Relaxed structures: Fe2Ga3

In Fe2Ga3, every Ga atom was replaced by Al, Zn or In. Each began in the structure of Fe2Ga3, and the atoms and the lattice relaxed within its symmetry.

Fe2Ga3 (P-3m1), spin-polarized, relaxed in HSEsol:
{"group": "P-3m1", "cell": {"a": 4.16, "c": 4.932}, "sites": [["Fe", "2d", "1/3", "2/3", 0.0988], ["Ga", "1a", 0, 0, 0], ["Ga", "2d", "1/3", "2/3", 0.6109]]}

Fe2Ga3 (P-3m1), spin-polarized, relaxed in HSE06:
{"group": "P-3m1", "cell": {"a": 4.222, "c": 4.992}, "sites": [["Fe", "2d", "1/3", "2/3", 0.0972], ["Ga", "1a", 0, 0, 0], ["Ga", "2d", "1/3", "2/3", 0.6091]]}

Fe2Al3 (P-3m1), spin-polarized, not the ground state, relaxed in r2SCAN:
{"group": "P-3m1", "cell": {"a": 4.139, "c": 4.941}, "sites": [["Al", "1a", 0, 0, 0], ["Al", "2d", "1/3", "2/3", 0.6283], ["Fe", "2d", "1/3", "2/3", 0.1125]]}

Fe2Al3 (P-3m1), spin-polarized, not the ground state, relaxed in HSE06:
{"group": "P-3m1", "cell": {"a": 4.185, "c": 5.003}, "sites": [["Al", "1a", 0, 0, 0], ["Al", "2d", "1/3", "2/3", 0.6242], ["Fe", "2d", "1/3", "2/3", 0.1062]]}

Fe2Zn3 (P-3m1), spin-polarized, unstable to distortion according to a learned potential, relaxed in PBEsol:
{"group": "P-3m1", "cell": {"a": 4.046, "c": 4.902}, "sites": [["Fe", "2d", "1/3", "2/3", 0.1083], ["Zn", "1a", 0, 0, 0], ["Zn", "2d", "1/3", "2/3", 0.6185]]}

Fe2Zn3 (P-3m1), spin-polarized, unstable to distortion according to a learned potential, relaxed in HSE06:
{"group": "P-3m1", "cell": {"a": 4.257, "c": 5.022}, "sites": [["Fe", "2d", "1/3", "2/3", 0.1033], ["Zn", "1a", 0, 0, 0], ["Zn", "2d", "1/3", "2/3", 0.6187]]}

Fe2In3 (P-3m1), spin-polarized, relaxed in r2SCAN:
{"group": "P-3m1", "cell": {"a": 4.536, "c": 5.395}, "sites": [["Fe", "2d", "1/3", "2/3", 0.0967], ["In", "1a", 0, 0, 0], ["In", "2d", "1/3", "2/3", 0.6179]]}

Fe2In3 (P-3m1), spin-polarized, relaxed in HSEsol:
{"group": "P-3m1", "cell": {"a": 4.527, "c": 5.363}, "sites": [["Fe", "2d", "1/3", "2/3", 0.0936], ["In", "1a", 0, 0, 0], ["In", "2d", "1/3", "2/3", 0.615]]}

Fe2Al3 (P-3m1), held on the lattice of Fe2Ga3, spin-polarized, relaxed in r2SCAN:
{"group": "P-3m1", "cell": {"a": 4.159, "c": 4.933}, "sites": [["Al", "1a", 0, 0, 0], ["Al", "2d", "1/3", "2/3", 0.6279], ["Fe", "2d", "1/3", "2/3", 0.1122]]}

Fe2Al3 (P-3m1), held on the lattice of Fe2Ga3, spin-polarized, relaxed in HSE06:
{"group": "P-3m1", "cell": {"a": 4.222, "c": 4.992}, "sites": [["Al", "1a", 0, 0, 0], ["Al", "2d", "1/3", "2/3", 0.6232], ["Fe", "2d", "1/3", "2/3", 0.1054]]}
